Relaxed structures: TiW3Al2C2

In TiW3Al2C2, one W atom in 12 (site 2 of 3) was replaced by V, Mo or Ta. All runs used one cell of 32 atoms, in which the atoms and the lattice relaxed.

V substituting for W (site 2 of 3) in TiW3Al2C2 (P3m1), 1 in 12, relaxed in PBEsol:
{"group": "P3m1", "cell": {"a": 5.97, "c": 13.487}, "sites": [["Al", "1a", 0, 0, 0.751], ["Al", "1c", "2/3", "1/3", 0.2494], ["Al", "3d", 0.1645, 0.329, 0.2484], ["Al", "3d", 0.5006, 0.0012, 0.7513], ["C", "1b", "1/3", "2/3", 0.0013], ["C", "1b", "1/3", "2/3", 0.5004], ["C", "3d", 0.3277, 0.1638, 0.0026], ["C", "3d", 0.3331, 0.1666, 0.5003], ["Ti", "1c", "2/3", "1/3", 0.5858], ["Ti", "3d", 0.1666, 0.3333, 0.5858], ["V", "1a", 0, 0, 0.0853], ["W", "1a", 0, 0, 0.41], ["W", "1c", "2/3", "1/3", 0.9129], ["W", "3d", 0.0002, 0.5001, 0.4106], ["W", "3d", 0.1661, 0.3321, 0.9112], ["W", "3d", 0.5007, 0.0014, 0.0913]]}

Mo substituting for W (site 2 of 3) in TiW3Al2C2 (P3m1), 1 in 12, relaxed in PBEsol:
{"group": "P3m1", "cell": {"a": 5.978, "c": 13.53}, "sites": [["Al", "1a", 0, 0, 0.7508], ["Al", "1c", "2/3", "1/3", 0.2498], ["Al", "3d", 0.0007, 0.5003, 0.7507], ["Al", "3d", 0.1665, 0.333, 0.2499], ["C", "1b", "1/3", "2/3", 0.0006], ["C", "1b", "1/3", "2/3", 0.5007], ["C", "3d", 0.3333, 0.1667, 0.5007], ["C", "3d", 0.3344, 0.1672, 0.0006], ["Mo", "1a", 0, 0, 0.0913], ["Ti", "1c", "2/3", "1/3", 0.586], ["Ti", "3d", 0.1666, 0.3333, 0.5858], ["W", "1a", 0, 0, 0.4111], ["W", "1c", "2/3", "1/3", 0.9093], ["W", "3d", 0.1663, 0.3326, 0.9106], ["W", "3d", 0.5, 0, 0.4113], ["W", "3d", 0.5004, 0.0009, 0.0905]]}

Ta substituting for W (site 2 of 3) in TiW3Al2C2 (P3m1), 1 in 12, relaxed in PBEsol:
{"group": "P3m1", "cell": {"a": 5.983, "c": 13.565}, "sites": [["Al", "1a", 0, 0, 0.7504], ["Al", "1c", "2/3", "1/3", 0.2505], ["Al", "3d", 0, 0.5, 0.75], ["Al", "3d", 0.17, 0.34, 0.2519], ["C", "1b", "1/3", "2/3", 0.0004], ["C", "1b", "1/3", "2/3", 0.5012], ["C", "3d", 0.3321, 0.1661, 0.5008], ["C", "3d", 0.3346, 0.1673, 0.9989], ["Ta", "1a", 0, 0, 0.0915], ["Ti", "1c", "2/3", "1/3", 0.5857], ["Ti", "3d", 0.1665, 0.3331, 0.5858], ["W", "1a", 0, 0, 0.4104], ["W", "1c", "2/3", "1/3", 0.9093], ["W", "3d", 0.0001, 0.5001, 0.4124], ["W", "3d", 0.1669, 0.3339, 0.9094], ["W", "3d", 0.5, 0, 0.0909]]}
